Relaxed structures: TiSi3O8

A uniaxial stress strained TiSi3O8 along [1-100]. Positive strain is tensile. Indices refer to the conventional cell of the ordered crystal (R3m). The atoms and the rest of the lattice relaxed, so that the only stress is the imposed one.

TiSi3O8 (R3m), -1.5% uniaxial strain along [1-100], relaxed in PBEsol (VASP):
{"group": "Cm", "cell": {"a": 9.179, "b": 5.417, "c": 9.491, "beta": 108.24}, "sites": [["O", "2a", 0.1831, 0.5, 0.0419], ["O", "2a", 0.1918, 0, 0.5702], ["O", "2a", 0.4358, 0, 0.8061], ["O", "2a", 0.4467, 0.5, 0.3284], ["O", "4b", 0.1851, 0.25, 0.8044], ["O", "4b", 0.1869, 0.2399, 0.3239], ["Si", "2a", 0.1223, 0.5, 0.8619], ["Si", "2a", 0.1307, 0, 0.3922], ["Si", "2a", 0.2496, 0, 0.7495], ["Ti", "2a", 0.2462, 0.5, 0.2431]]}

TiSi3O8 (R3m), -3% uniaxial strain along [1-100], relaxed in PBEsol (VASP):
{"group": "Cm", "cell": {"a": 9.039, "b": 5.456, "c": 9.473, "beta": 107.36}, "sites": [["O", "2a", 0.183, 0.5, 0.0417], ["O", "2a", 0.1904, 0, 0.5703], ["O", "2a", 0.4356, 0, 0.8055], ["O", "2a", 0.4463, 0.5, 0.3274], ["O", "4b", 0.1851, 0.25, 0.8045], ["O", "4b", 0.1882, 0.2395, 0.3248], ["Si", "2a", 0.1232, 0.5, 0.8623], ["Si", "2a", 0.1317, 0, 0.3928], ["Si", "2a", 0.2484, 0, 0.7489], ["Ti", "2a", 0.2449, 0.5, 0.2425]]}

TiSi3O8 (R3m), -4.5% uniaxial strain along [1-100], relaxed in PBEsol (VASP):
{"group": "Cm", "cell": {"a": 8.9, "b": 5.497, "c": 9.451, "beta": 106.43}, "sites": [["O", "2a", 0.1835, 0.5, 0.0415], ["O", "2a", 0.1897, 0, 0.5703], ["O", "2a", 0.436, 0, 0.8048], ["O", "2a", 0.4452, 0.5, 0.328], ["O", "4b", 0.1858, 0.25, 0.8047], ["O", "4b", 0.1881, 0.239, 0.3248], ["Si", "2a", 0.1248, 0.5, 0.8627], ["Si", "2a", 0.1321, 0, 0.3934], ["Si", "2a", 0.2477, 0, 0.7485], ["Ti", "2a", 0.2432, 0.5, 0.2419]]}

TiSi3O8 (R3m), -4.5% uniaxial strain along [1-100], other dimensions held, relaxed in PBEsol (VASP):
{"group": "Cm", "cell": {"a": 8.899, "b": 5.38, "c": 9.461, "beta": 108.27}, "sites": [["O", "2a", 0.1465, 0, 0.5634], ["O", "2a", 0.1517, 0.5, 0.0467], ["O", "2a", 0.4179, 0, 0.785], ["O", "2a", 0.4691, 0.5, 0.2727], ["O", "4b", 0.1768, 0.2495, 0.8133], ["O", "4b", 0.234, 0.2429, 0.3543], ["Si", "2a", 0.1069, 0.5, 0.8654], ["Si", "2a", 0.1466, 0, 0.3919], ["Si", "2a", 0.2279, 0, 0.7439], ["Ti", "2a", 0.262, 0.5, 0.2456]]}
